Relaxed structures: AlSb

Superlattices of AlSb and AlAs were built with (001) interfaces. Each has n planes of Sb and then n of As, and n was varied. Each stands free: its atoms and lattice relaxed, so the two kinds of layer share one in-plane lattice. The two pure crystals are given unstrained, in the same structure.

Al2SbAs (P-4m2), 1 + 1 superlattice, relaxed in PBEsol (VASP):
{"group": "P-4m2", "cell": {"a": 4.19, "c": 5.926}, "sites": [["Al", "2g", 0, 0.5, 0.2307], ["As", "1b", 0.5, 0.5, 0], ["Sb", "1d", 0, 0, 0.5]]}

Al2SbAs (P-4m2), 2 + 2 superlattice, relaxed in PBEsol (VASP):
{"group": "P-4m2", "cell": {"a": 4.197, "c": 11.804}, "sites": [["Al", "1b", 0.5, 0.5, 0], ["Al", "1c", 0.5, 0.5, 0.5], ["Al", "2e", 0, 0, 0.2298], ["As", "2g", 0, 0.5, 0.8855], ["Sb", "2g", 0, 0.5, 0.365]]}

Al2SbAs (P-4m2), 3 + 3 superlattice, relaxed in PBEsol (VASP):
{"group": "P-4m2", "cell": {"a": 4.198, "c": 17.698}, "sites": [["Al", "2g", 0, 0.5, 0.2296], ["Al", "2g", 0, 0.5, 0.5902], ["Al", "2g", 0, 0.5, 0.9237], ["As", "1a", 0, 0, 0], ["As", "2f", 0.5, 0.5, 0.1527], ["Sb", "1c", 0.5, 0.5, 0.5], ["Sb", "2e", 0, 0, 0.3197]]}
